Relaxed structures: ZrWSi2

Hydrostatic pressure was applied to ZrWSi2. The atoms and the lattice relaxed at each pressure.

ZrWSi2 (Pmmm), unstable to distortion according to a learned potential, relaxed in r2SCAN (VASP):
{"group": "Pmmm", "cell": {"a": 3.536, "b": 3.895, "c": 4.653}, "sites": [["Si", "1f", 0.5, 0.5, 0], ["Si", "1g", 0, 0.5, 0.5], ["W", "1d", 0.5, 0, 0.5], ["Zr", "1a", 0, 0, 0]]}

ZrWSi2 (Pmmm), unstable to distortion according to a learned potential, relaxed in PBE (Quantum ESPRESSO):
{"group": "Pmmm", "cell": {"a": 3.538, "b": 3.924, "c": 4.675}, "sites": [["Si", "1f", 0.5, 0.5, 0], ["Si", "1g", 0, 0.5, 0.5], ["W", "1d", 0.5, 0, 0.5], ["Zr", "1a", 0, 0, 0]]}

ZrWSi2 (Pmmm), unstable to distortion according to a learned potential, relaxed in PBEsol (SIESTA):
{"group": "Pmmm", "cell": {"a": 3.492, "b": 3.932, "c": 4.602}, "sites": [["Si", "1f", 0.5, 0.5, 0], ["Si", "1g", 0, 0.5, 0.5], ["W", "1d", 0.5, 0, 0.5], ["Zr", "1a", 0, 0, 0]]}

ZrWSi2 (Pmmm), at 3 GPa, relaxed in r2SCAN (VASP):
{"group": "Pmmm", "cell": {"a": 3.513, "b": 3.888, "c": 4.608}, "sites": [["Si", "1f", 0.5, 0.5, 0], ["Si", "1g", 0, 0.5, 0.5], ["W", "1d", 0.5, 0, 0.5], ["Zr", "1a", 0, 0, 0]]}

ZrWSi2 (Pmmm), at 3 GPa, relaxed in LDA (GPAW):
{"group": "Pmmm", "cell": {"a": 3.435, "b": 3.899, "c": 4.529}, "sites": [["Si", "1f", 0.5, 0.5, 0], ["Si", "1g", 0, 0.5, 0.5], ["W", "1d", 0.5, 0, 0.5], ["Zr", "1a", 0, 0, 0]]}

ZrWSi2 (Pmmm), at 3 GPa, relaxed in PBEsol (SIESTA):
{"group": "Pmmm", "cell": {"a": 3.476, "b": 3.917, "c": 4.562}, "sites": [["Si", "1f", 0.5, 0.5, 0], ["Si", "1g", 0, 0.5, 0.5], ["W", "1d", 0.5, 0, 0.5], ["Zr", "1a", 0, 0, 0]]}

ZrWSi2 (Pmmm), at 6 GPa, relaxed in r2SCAN (VASP):
{"group": "Pmmm", "cell": {"a": 3.493, "b": 3.88, "c": 4.567}, "sites": [["Si", "1f", 0.5, 0.5, 0], ["Si", "1g", 0, 0.5, 0.5], ["W", "1d", 0.5, 0, 0.5], ["Zr", "1a", 0, 0, 0]]}

ZrWSi2 (Pmmm), at 6 GPa, relaxed in LDA (GPAW):
{"group": "Pmmm", "cell": {"a": 3.419, "b": 3.889, "c": 4.49}, "sites": [["Si", "1f", 0.5, 0.5, 0], ["Si", "1g", 0, 0.5, 0.5], ["W", "1d", 0.5, 0, 0.5], ["Zr", "1a", 0, 0, 0]]}

ZrWSi2 (Pmmm), at 6 GPa, relaxed in PBEsol (SIESTA):
{"group": "Pmmm", "cell": {"a": 3.461, "b": 3.903, "c": 4.524}, "sites": [["Si", "1f", 0.5, 0.5, 0], ["Si", "1g", 0, 0.5, 0.5], ["W", "1d", 0.5, 0, 0.5], ["Zr", "1a", 0, 0, 0]]}

ZrWSi2 (Pmmm), at 9 GPa, relaxed in r2SCAN (VASP):
{"group": "Pmmm", "cell": {"a": 3.475, "b": 3.874, "c": 4.528}, "sites": [["Si", "1f", 0.5, 0.5, 0], ["Si", "1g", 0, 0.5, 0.5], ["W", "1d", 0.5, 0, 0.5], ["Zr", "1a", 0, 0, 0]]}

ZrWSi2 (Pmmm), at 9 GPa, relaxed in LDA (GPAW):
{"group": "Pmmm", "cell": {"a": 3.405, "b": 3.879, "c": 4.454}, "sites": [["Si", "1f", 0.5, 0.5, 0], ["Si", "1g", 0, 0.5, 0.5], ["W", "1d", 0.5, 0, 0.5], ["Zr", "1a", 0, 0, 0]]}

ZrWSi2 (Pmmm), at 9 GPa, relaxed in PBE (Quantum ESPRESSO):
{"group": "Pmmm", "cell": {"a": 3.482, "b": 3.886, "c": 4.553}, "sites": [["Si", "1f", 0.5, 0.5, 0], ["Si", "1g", 0, 0.5, 0.5], ["W", "1d", 0.5, 0, 0.5], ["Zr", "1a", 0, 0, 0]]}

ZrWSi2 (Pmmm), at 9 GPa, relaxed in PBEsol (SIESTA):
{"group": "Pmmm", "cell": {"a": 3.444, "b": 3.894, "c": 4.489}, "sites": [["Si", "1f", 0.5, 0.5, 0], ["Si", "1g", 0, 0.5, 0.5], ["W", "1d", 0.5, 0, 0.5], ["Zr", "1a", 0, 0, 0]]}
